Relaxed structures: ZrSSe

One point defect at a time was put into a sheet of ZrSSe: S vacancy (site 2 of 3); Se vacancy (site 2 of 3). The perfect cell has 24 atoms. Its lattice was held, and the atoms relaxed.

A sheet of ZrSSe, relaxed in PBE:
24
Lattice="7.4834 6.4796 0 -7.4871 6.4754 0 0 0 16.2382" pbc="T T F"
Se -0.001 4.308 6.501
Se -0.003 10.786 6.501
S -3.744 4.341 6.687
S 3.741 4.343 6.687
S -5.621 7.548 6.693
S -1.868 7.549 6.693
S 1.864 7.55 6.693
S 5.617 7.551 6.693
Zr 0 0.016 8.089
Zr -1.905 3.224 8.102
Zr 1.903 3.225 8.102
Zr -3.744 6.488 8.087
Zr -0.002 6.494 8.089
Zr 3.741 6.49 8.087
Zr -1.907 9.702 8.102
Zr 1.902 9.703 8.102
S -3.745 8.628 9.528
S 3.74 8.63 9.528
Se -0.001 2.182 9.717
Se -5.616 5.39 9.722
Se -1.873 5.391 9.722
Se 1.869 5.392 9.722
Se 5.613 5.393 9.722
Se -0.002 8.659 9.717

A neutral S vacancy (site 2 of 3) in a sheet of ZrSSe, 24-atom cell, spin-polarized, relaxed in PBE:
23
Lattice="7.4834 6.4796 0 -7.4871 6.4754 0 0 0 16.2382" pbc="T T F"
Se -0.156 4.411 6.409
Se 0.152 10.889 6.409
S -3.744 4.163 6.563
S 1.873 7.516 6.709
S 5.608 7.517 6.709
S 3.741 4.219 6.795
S -5.518 7.628 6.79
S -1.971 7.629 6.79
Zr 1.604 3.439 7.91
Zr -3.744 6.154 7.905
Zr -1.608 9.916 7.91
Zr 3.741 6.461 8.138
Zr 0.092 0.122 8.156
Zr -1.965 3.106 8.168
Zr -0.094 6.599 8.156
Zr 1.962 9.585 8.168
Se 1.807 5.34 9.721
Se 5.676 5.341 9.721
Se -5.522 5.416 9.712
Se -1.967 5.417 9.712
S 3.74 8.545 9.665
Se 0.039 2.231 9.765
Se -0.042 8.709 9.765

A neutral Se vacancy (site 2 of 3) in a sheet of ZrSSe, 24-atom cell, spin-polarized, relaxed in PBE:
23
Lattice="7.4834 6.4796 0 -7.4871 6.4754 0 0 0 16.2382" pbc="T T F"
Se -0.003 10.847 6.369
S -3.686 4.279 6.642
S 3.684 4.281 6.642
S -1.756 7.521 6.692
S 1.751 7.522 6.692
S -5.547 7.606 6.666
S 5.543 7.609 6.666
Zr 0 0.066 8.032
Zr -3.647 6.408 8.029
Zr 3.644 6.41 8.029
Zr -1.854 9.803 8.014
Zr 1.848 9.804 8.014
Zr -2.188 3.024 8.282
Zr 2.186 3.025 8.282
Zr -0.002 6.791 8.341
Se -0.001 2.256 9.626
S -3.593 8.551 9.631
S 3.588 8.553 9.631
Se -1.828 5.339 9.675
Se 1.825 5.34 9.675
Se -5.623 5.411 9.669
Se 5.62 5.414 9.669
Se -0.002 8.82 9.823
